Relaxed structures: La2Si3O9

One point defect at a time was put into La2Si3O9: O vacancy (2-fold site); La vacancy; O interstitial. The perfect cell has 28 atoms. Its lattice was held, and the atoms relaxed.

La2Si3O9 (P63/m), relaxed in LDA (Quantum ESPRESSO):
{"group": "P6_3/m", "cell": {"a": 6.662, "c": 10.034}, "sites": [["La", "4f", "1/3", "2/3", 0.5358], ["O", "6h", 0.0422, 0.2481, 0.75], ["O", "12i", 0.0506, 0.4139, 0.1157], ["Si", "6h", 0.0497, 0.2819, 0.25]]}

A neutral O vacancy (2-fold site) in La2Si3O9 (P63/m), 28-atom cell, relaxed in LDA (Quantum ESPRESSO):
27
Lattice="6.6616 0 0 -3.3308 5.7691 0 0 0 10.0342" pbc="T T T"
La 3.308 1.864 0.311
O -1.158 2.463 1.191
O 2.061 3.751 1.169
O -0.929 5.461 1.17
O 5.114 0.273 2.509
O 0.902 1.317 2.509
Si -0.689 1.678 2.509
Si 2.529 4.547 2.509
Si -1.861 5.492 2.509
O -1.158 2.463 3.826
O 2.061 3.751 3.848
O -0.929 5.461 3.847
La 3.308 1.864 4.706
La 0.026 3.85 5.27
O 4.08 0.206 6.181
O 1.503 2.096 6.177
O 4.447 3.349 6.182
Si 4.968 0.192 7.526
Si 1.067 1.328 7.526
O -0.571 1.366 7.526
Si 4.008 4.116 7.526
O 2.42 4.517 7.526
O -1.804 5.531 7.526
O 4.08 0.206 8.87
O 1.503 2.096 8.875
O 4.447 3.349 8.869
La 0.026 3.85 9.781

A neutral La vacancy in La2Si3O9 (P63/m), 28-atom cell, spin-polarized, relaxed in LDA (Quantum ESPRESSO):
27
Lattice="6.6616 0 0 -3.3308 5.7691 0 0 0 10.0342" pbc="T T T"
La 3.296 1.965 0.615
O -0.996 2.467 1.085
O -0.758 5.437 1.061
O 1.536 3.653 1.195
O 3.716 4.296 2.126
O 5.124 0.359 2.301
Si -1.712 5.337 2.339
O 0.994 1.088 2.416
Si -0.537 1.665 2.39
Si 2.101 4.52 2.42
O -0.828 2.514 3.721
O -0.946 4.967 3.698
O 1.764 4.021 3.884
La 0.117 3.817 5.43
O 4.01 0.246 6.347
O 1.53 2.079 6.316
O 4.525 3.449 6.335
Si 4.946 0.344 7.641
Si 3.916 4.137 7.639
O 2.348 4.615 7.625
Si 1.147 1.329 7.667
O -0.515 1.458 7.673
O -1.824 5.51 7.786
O 4.117 0.38 9.012
O 1.59 2.094 9.004
O 4.265 3.342 8.986
La -0.032 3.874 9.531

A neutral O interstitial in La2Si3O9 (P63/m), 28-atom cell, relaxed in LDA (Quantum ESPRESSO):
29
Lattice="6.6616 0 0 -3.3308 5.7691 0 0 0 10.0342" pbc="T T T"
La 3.359 1.931 0.348
O -0.874 5.519 1.12
O -1.047 2.465 1.227
O 1.777 3.575 1.247
O 5.117 0.251 2.457
Si -0.64 1.633 2.536
Si 2.189 4.438 2.534
Si -1.669 5.487 2.511
O 0.926 1.192 2.614
O 3.835 4.335 2.568
O -0.741 5.457 3.82
O -1.1 2.358 3.893
O 1.729 3.729 3.898
La 3.255 1.954 4.566
La -0.068 3.835 5.373
O 4.101 0.294 6.005
O 1.553 2.119 6.154
O 4.329 3.346 6.157
Si 5.014 0.291 7.294
O -0.545 1.454 7.44
O -1.837 5.534 7.435
Si 1.112 1.355 7.493
Si 3.938 4.138 7.496
O 2.359 4.592 7.451
O 3.904 0.336 8.549
O 1.534 2.093 8.852
O 4.375 3.405 8.853
O 4.774 0.092 9.717
La 0.04 3.857 9.747
